Relaxed structures: PbZnSSe

In PbZnSSe, every Pb atom was replaced by Ge or Cd. Each began in the structure of PbZnSSe, and the atoms and the lattice relaxed within its symmetry.

PbZnSSe (P-6m2), unstable to distortion according to a learned potential, relaxed in rev-vdW-DF2 (VASP):
{"group": "P-6m2", "cell": {"a": 4.033, "c": 16.686}, "sites": [["Pb", "2g", 0, 0, 0.1159], ["S", "2i", "2/3", "1/3", 0.2007], ["Se", "2h", "1/3", "2/3", 0.3907], ["Zn", "2i", "2/3", "1/3", 0.3557]]}

GeZnSSe (P-6m2), unstable to distortion according to a learned potential, relaxed in rev-vdW-DF2 (VASP):
{"group": "P-6m2", "cell": {"a": 3.863, "c": 16.283}, "sites": [["Ge", "2g", 0, 0, 0.1048], ["S", "2i", "2/3", "1/3", 0.1781], ["Se", "2h", "1/3", "2/3", 0.3846], ["Zn", "2i", "2/3", "1/3", 0.335]]}

CdZnSSe (P-6m2), held on the lattice of PbZnSSe, relaxed in rev-vdW-DF2 (VASP):
{"group": "P-6m2", "cell": {"a": 4.032, "c": 16.687}, "sites": [["Cd", "2g", 0, 0, 0.0916], ["S", "2i", "2/3", "1/3", 0.1367], ["Se", "2h", "1/3", "2/3", 0.328], ["Zn", "2i", "2/3", "1/3", 0.2909]]}
